Relaxed structures from a DFT study of In on Al's site in AlP (F-43m); neutral

They can include metastable forms, forms that only their symmetry keeps from distorting, and reference structures, such as a clean host or a free molecule. Many lattices were held, and may come from another functional.

A supercell with the defect (31 Al, 1 In and 32 P atoms), relaxed in r2SCAN:
64
Lattice="0 10.945 0 -10.945 0 0 0 0 10.945" pbc="T T T"
Al -5.472 0.001 0
In 0 0.001 -0.001
Al -8.185 2.76 0
Al -2.759 2.76 -0.001
Al -5.472 5.473 0
Al 0 5.473 0
Al -2.759 8.186 0
P -4.105 1.368 1.369
P -6.829 4.116 1.373
P -1.369 4.104 1.369
P -9.577 6.84 1.369
P -4.117 6.828 1.373
P -6.841 9.576 1.369
P -9.496 1.45 1.45
P -1.45 9.495 1.45
Al -5.47 2.738 2.737
Al -8.207 5.475 2.737
Al -2.737 5.471 2.737
Al -5.474 8.208 2.737
Al -8.185 0.001 2.759
Al -2.759 0 2.759
Al -10.944 2.76 2.759
Al 0 8.186 2.759
P -6.829 1.372 4.117
P -1.369 1.368 4.105
P -9.573 4.116 4.117
P -4.105 4.104 4.105
P -6.841 6.84 4.105
P -1.373 6.828 4.117
P -9.577 9.576 4.105
P -4.117 9.572 4.117
Al -5.472 0 5.472
Al 0 0.001 5.472
Al -8.207 2.738 5.474
Al -2.737 2.738 5.47
Al -5.472 5.473 5.472
Al 0 5.473 5.472
Al -8.207 8.208 5.47
Al -2.737 8.208 5.474
P -9.577 1.368 6.841
P -4.117 1.372 6.829
P -6.841 4.104 6.841
P -1.373 4.116 6.829
P -9.573 6.828 6.829
P -4.105 6.84 6.841
P -6.829 9.572 6.829
P -1.369 9.576 6.841
Al -8.185 0 8.185
Al -2.759 0.001 8.185
Al -5.474 2.738 8.207
Al 0 2.76 8.185
Al -8.207 5.471 8.207
Al -2.737 5.475 8.207
Al -10.944 8.186 8.185
Al -5.47 8.208 8.207
P -1.451 1.45 9.495
P -9.496 9.495 9.496
P -6.841 1.368 9.577
P -9.577 4.104 9.577
P -4.117 4.116 9.573
P -6.829 6.828 9.573
P -1.369 6.84 9.577
P -4.105 9.576 9.577
Al -8.185 8.186 10.944

A supercell with the defect (107 Al, 1 In and 108 P atoms), relaxed in r2SCAN:
216
Lattice="0 16.4175 0 -16.4175 0 0 0 0 16.4175" pbc="T T T"
Al -10.944 0 0
Al -5.473 0 0
In -0.001 -0.001 0.001
Al -8.209 2.737 0
Al -13.654 2.763 0.001
Al -10.934 5.483 -0.001
Al -5.483 5.483 0.001
Al 0 5.473 0
Al -13.68 8.209 0
Al -8.209 8.209 0
Al -2.737 8.209 0
Al -10.934 10.934 0.001
Al -5.483 10.934 -0.001
Al 0 10.944 0
Al -8.209 13.68 0
Al -2.763 13.654 0.002
P -9.577 1.368 1.369
P -4.105 1.369 1.369
P -12.294 4.124 1.373
P -6.842 4.106 1.369
P -1.369 4.105 1.369
P -15.049 6.841 1.369
P -9.572 6.846 1.371
P -4.106 6.842 1.369
P -12.312 9.575 1.369
P -6.846 9.572 1.371
P -1.368 9.576 1.368
P -15.049 12.313 1.369
P -9.576 12.312 1.369
P -4.124 12.293 1.373
P -12.313 15.049 1.369
P -6.841 15.049 1.368
P -14.965 1.452 1.452
P -1.454 14.964 1.454
Al -8.209 0 2.737
Al -10.939 2.739 2.739
Al -5.474 2.737 2.737
Al -13.678 5.478 2.739
Al -8.208 5.474 2.738
Al -2.737 5.474 2.737
Al -10.944 8.21 2.738
Al -5.474 8.208 2.738
Al 0 8.209 2.737
Al -13.681 10.944 2.737
Al -8.21 10.944 2.738
Al -2.739 10.939 2.739
Al -10.944 13.681 2.737
Al -5.478 13.678 2.739
Al -13.654 0.002 2.763
Al -2.763 -0.002 2.763
Al -16.415 2.763 2.763
Al -0.002 13.654 2.763
P -12.294 1.373 4.124
P -6.842 1.369 4.106
P -1.369 1.369 4.105
P -15.045 4.124 4.124
P -9.574 4.107 4.107
P -4.105 4.104 4.105
P -12.31 6.843 4.107
P -6.841 6.84 4.106
P -1.369 6.842 4.106
P -15.049 9.576 4.106
P -9.577 9.577 4.106
P -4.107 9.574 4.107
P -12.313 12.313 4.105
P -6.844 12.31 4.107
P -1.373 12.293 4.124
P -15.049 15.049 4.105
P -9.576 15.048 4.106
P -4.124 15.044 4.124
Al -10.934 -0.001 5.483
Al -5.483 0.001 5.483
Al 0 0 5.473
Al -13.678 2.739 5.478
Al -8.208 2.738 5.474
Al -2.737 2.737 5.474
Al -10.944 5.474 5.474
Al -5.473 5.473 5.473
Al -0.001 5.483 5.483
Al -13.679 8.21 5.474
Al -8.209 8.209 5.473
Al -2.738 8.208 5.474
Al -10.945 10.945 5.473
Al -5.474 10.944 5.474
Al 0.001 10.934 5.483
Al -13.681 13.681 5.474
Al -8.21 13.68 5.474
Al -2.739 13.678 5.478
P -15.049 1.368 6.841
P -9.572 1.371 6.846
P -4.106 1.369 6.842
P -12.31 4.107 6.844
P -6.841 4.106 6.841
P -1.369 4.106 6.842
P -15.047 6.846 6.846
P -9.576 6.841 6.841
P -4.106 6.84 6.841
P -12.312 9.577 6.841
P -6.841 9.576 6.841
P -1.371 9.572 6.846
P -15.049 12.312 6.842
P -9.577 12.312 6.841
P -4.107 12.31 6.844
P -12.312 15.048 6.842
P -6.846 15.047 6.846
P -1.368 15.049 6.841
Al -13.68 0 8.209
Al -8.209 0 8.209
Al -2.737 0 8.209
Al -10.944 2.738 8.209
Al -5.474 2.738 8.208
Al 0 2.737 8.209
Al -13.679 5.474 8.209
Al -8.209 5.473 8.209
Al -2.738 5.474 8.208
Al -10.944 8.209 8.209
Al -5.473 8.209 8.209
Al 0 8.209 8.209
Al -13.679 10.944 8.208
Al -8.209 10.944 8.209
Al -2.738 10.944 8.21
Al -10.944 13.68 8.208
Al -5.474 13.68 8.21
Al 0 13.68 8.209
P -12.312 1.369 9.576
P -6.846 1.371 9.572
P -1.369 1.368 9.577
P -15.049 4.106 9.576
P -9.577 4.106 9.577
P -4.107 4.107 9.574
P -12.312 6.841 9.577
P -6.841 6.841 9.576
P -1.371 6.846 9.572
P -15.047 9.572 9.572
P -9.576 9.576 9.576
P -4.106 9.577 9.577
P -12.31 12.31 9.574
P -6.841 12.312 9.577
P -1.369 12.312 9.576
P -15.049 15.049 9.577
P -9.572 15.047 9.572
P -4.106 15.048 9.576
Al -10.934 0.001 10.934
Al -5.483 -0.001 10.934
Al 0 0 10.944
Al -13.68 2.737 10.943
Al -8.209 2.738 10.944
Al -2.739 2.739 10.939
Al -10.945 5.473 10.945
Al -5.474 5.474 10.944
Al 0.001 5.483 10.934
Al -13.679 8.208 10.944
Al -8.209 8.209 10.944
Al -2.738 8.21 10.944
Al -10.944 10.944 10.944
Al -5.473 10.945 10.945
Al -0.001 10.934 10.934
Al -13.678 13.678 10.939
Al -8.208 13.68 10.944
Al -2.737 13.681 10.944
P -15.049 1.369 12.312
P -9.576 1.369 12.312
P -4.124 1.373 12.294
P -12.313 4.105 12.313
P -6.844 4.107 12.31
P -1.373 4.124 12.294
P -15.049 6.842 12.312
P -9.577 6.841 12.312
P -4.107 6.843 12.31
P -12.31 9.574 12.31
P -6.841 9.577 12.312
P -1.369 9.575 12.312
P -15.045 12.294 12.294
P -9.574 12.31 12.31
P -4.105 12.313 12.313
P -12.294 15.045 12.294
P -6.842 15.048 12.312
P -1.369 15.049 12.313
Al -13.654 -0.001 13.654
Al -8.209 0 13.68
Al -2.763 0.002 13.654
Al -10.943 2.737 13.68
Al -5.478 2.739 13.678
Al -0.001 2.763 13.654
Al -13.68 5.474 13.68
Al -8.209 5.474 13.679
Al -2.739 5.478 13.678
Al -10.944 8.208 13.679
Al -5.474 8.21 13.679
Al 0 8.209 13.68
Al -13.678 10.939 13.678
Al -8.208 10.944 13.679
Al -2.737 10.944 13.681
Al -16.415 13.655 13.654
Al -10.939 13.678 13.678
Al -5.474 13.681 13.681
P -12.312 1.369 15.049
P -6.841 1.368 15.049
P -1.452 1.452 14.965
P -15.049 4.105 15.049
P -9.576 4.106 15.049
P -4.124 4.124 15.045
P -12.312 6.842 15.049
P -6.846 6.846 15.047
P -1.369 6.841 15.049
P -15.049 9.576 15.049
P -9.572 9.572 15.047
P -4.106 9.576 15.049
P -12.294 12.294 15.045
P -6.842 12.312 15.049
P -1.369 12.313 15.049
P -14.965 14.966 14.965
P -9.577 15.049 15.049
P -4.105 15.049 15.049
Al -2.763 2.763 16.415
Al -13.654 13.655 16.415

A supercell with the defect (31 Al, 1 In and 32 P atoms), relaxed in HSE06 with r2SCAN's correction to the forces for the k-mesh:
64
Lattice="0 10.9393 0 -10.9393 0 0 0 0 10.9393" pbc="T T T"
Al -5.469 0 0
Al -8.181 2.758 0
Al -2.758 2.759 -0.001
Al -5.469 5.47 -0.001
Al 0.001 5.47 0
Al -2.757 8.182 0
P -9.492 1.447 1.449
P -4.103 1.367 1.368
P -6.825 4.114 1.373
P -1.368 4.102 1.368
P -9.572 6.837 1.368
P -4.115 6.825 1.373
P -1.447 9.492 1.447
P -6.838 9.571 1.368
Al -5.467 2.736 2.735
Al -8.203 5.472 2.735
Al -2.735 5.468 2.735
Al -5.471 8.204 2.735
Al -8.181 0.001 2.757
Al -2.757 0 2.757
Al 0.001 2.758 2.758
Al 0 8.182 2.757
P -6.826 1.372 4.115
P -1.368 1.367 4.103
P -9.568 4.114 4.115
P -4.103 4.102 4.103
P -6.837 6.836 4.103
P -1.373 6.825 4.115
P -9.572 9.571 4.103
P -4.115 9.567 4.115
Al -5.469 0.001 5.469
Al 0 0.001 5.469
Al -8.203 2.736 5.472
Al -2.735 2.736 5.467
Al -5.469 5.47 5.469
Al 0.001 5.47 5.469
Al -8.203 8.204 5.467
Al -2.735 8.204 5.471
P -9.572 1.367 6.838
P -4.115 1.372 6.826
P -6.837 4.102 6.837
P -1.373 4.114 6.825
P -9.568 6.825 6.826
P -4.103 6.836 6.837
P -6.825 9.567 6.825
P -1.368 9.571 6.838
Al -8.181 -0.001 8.181
Al -2.758 0.001 8.181
Al -5.472 2.736 8.203
Al 0 2.758 8.181
Al -8.203 5.468 8.203
Al -2.735 5.472 8.203
Al -10.938 8.182 8.181
Al -5.467 8.204 8.203
P -1.449 1.448 9.492
P -9.492 9.491 9.492
P -6.838 1.367 9.572
P -9.572 4.101 9.572
P -4.115 4.114 9.568
P -6.826 6.825 9.568
P -1.368 6.837 9.572
P -4.103 9.571 9.572
In -10.938 0.002 10.938
Al -8.181 8.182 10.938

A supercell with the defect (31 Al, 1 In and 32 P atoms), relaxed in PBEsol with r2SCAN's correction to the forces for the k-mesh:
64
Lattice="0 10.9427 0 -10.9427 0 0 0 0 10.9427" pbc="T T T"
Al -5.471 0 0
In 0 0 0
Al -2.758 2.759 0
Al -5.471 5.472 0
Al 0 5.472 0
Al -8.184 8.185 0
Al -2.758 8.185 -0.001
P -9.496 1.446 1.447
P -4.104 1.367 1.368
P -6.828 4.115 1.373
P -1.368 4.103 1.368
P -9.575 6.839 1.368
P -4.116 6.827 1.373
P -1.448 9.495 1.448
P -6.84 9.574 1.368
Al -5.469 2.737 2.736
Al -8.206 5.474 2.736
Al -2.736 5.47 2.736
Al -5.473 8.207 2.736
Al -8.184 0 2.758
Al -2.758 0.001 2.758
Al 0 2.759 2.758
Al 0.001 8.185 2.758
P -6.828 1.372 4.115
P -1.368 1.367 4.104
P -9.57 4.115 4.116
P -4.104 4.103 4.104
P -6.839 6.839 4.104
P -1.373 6.827 4.116
P -9.575 9.574 4.104
P -4.116 9.569 4.116
Al -5.471 0 5.471
Al 0 0 5.471
Al -8.206 2.737 5.473
Al -2.736 2.737 5.469
Al -5.471 5.472 5.471
Al 0 5.472 5.471
Al -8.206 8.207 5.469
Al -2.736 8.207 5.473
P -9.575 1.367 6.84
P -4.116 1.372 6.828
P -6.839 4.103 6.839
P -1.373 4.115 6.828
P -9.57 6.827 6.828
P -4.104 6.839 6.839
P -6.828 9.569 6.828
P -1.368 9.574 6.84
Al -8.184 0.001 8.184
Al -2.758 0 8.184
Al -5.473 2.737 8.206
Al -10.941 2.759 8.184
Al -8.206 5.47 8.206
Al -2.736 5.474 8.206
Al -5.469 8.207 8.206
Al 0 8.185 8.184
P -1.447 1.447 9.496
P -9.497 9.496 9.497
P -6.84 1.367 9.575
P -9.575 4.103 9.575
P -4.116 4.115 9.57
P -6.828 6.827 9.57
P -1.368 6.839 9.575
P -4.104 9.574 9.575
Al -8.184 2.759 10.941
